Orthorhombic CaScZn4 from first principles

The starting structure is a calculated one from the Alexandria database (agm005778113).

We optimised the atoms and lattice with plane-wave r2SCAN in our DFT code, keeping the symmetry. For comparison we relaxed it with the hybrid HSE06 (our DFT code), PBEsol (our DFT code) and the machine-learned potential PET-MAD-S 1.6.

Computing times, on virtual CPUs of a shared AMD EPYC server
Method | k-points | One run
r2SCAN (our DFT code) | 11×8×5 | 52 s on 1 CPU
r2SCAN (GPAW) | 11×8×5 | not given
PBEsol (our DFT code) | 11×8×5 | 28 s on 1 CPU
r2SCAN+D3(BJ) (our DFT code) | 11×8×5 | 34 s on 1 CPU
TM (VASP) | 11×8×5 | not given
HSE06 (our DFT code) | 9×7×4 | 41 s on 4 CPUs
PET-MAD-S 1.6 | n/a | 1.3 s on 1 CPU
One run is the wall time to compute the 6-atom cell from scratch, at fixed geometry with those k-points, plus any analysis of its bands, orbitals and charges, which differs between methods.

HSE06 tends to make a metal's bands too wide and its moments too large, so a GGA is often nearer to measurement. The density of states is a broadened average over interpolated bands, and can be 20% or more from the value at the Fermi level itself.

Formation energy (eV/atom): r2SCAN gives −0.319, HSE06 gives −0.275, PBEsol gives −0.287, PET-MAD-S 1.6 gives −0.338
Volume per atom (Å³): r2SCAN gives 18.80, HSE06 gives 19.44, PBEsol gives 18.26, PET-MAD-S 1.6 gives 18.72
Bulk modulus (GPa): HSE06 gives 57, PBEsol gives 64, PET-MAD-S 1.6 gives 60
Density of states at E_F (states/eV per atom): r2SCAN gives 0.50, HSE06 gives 0.43, PBEsol gives 0.57
Shear modulus (GPa): HSE06 gives 37, PBEsol gives 40, PET-MAD-S 1.6 gives 35
Debye temperature from elasticity (K): HSE06 gives 335, PBEsol gives 345, PET-MAD-S 1.6 gives 327
Highest phonon at Γ (cm⁻¹): r2SCAN gives 233, HSE06 gives 225, PBEsol gives 236, PET-MAD-S 1.6 gives 227

It has no band gap in r2SCAN, and the states at the Fermi level are mainly Zn p and Sc d. It has none in HSE06 either.

At 0 K, r2SCAN finds no imaginary vibration at the zone centre, though PET-MAD-S 1.6 finds it unstable, with imaginary vibration in a supercell of 48 atoms (down to 47i cm⁻¹).

The crystal is orthorhombic (Pmmm). Its primitive cell in POSCAR format:
CaScZn4
1.0
-3.3383 0 0
0 -4.3927 0
0 0 7.6914
Ca Sc Zn
1 1 4
Direct
0 0 0
0 0.5 0.5
0.5 0 0.3409
0.5 0 0.6591
0.5 0.5 0.1772
0.5 0.5 0.8228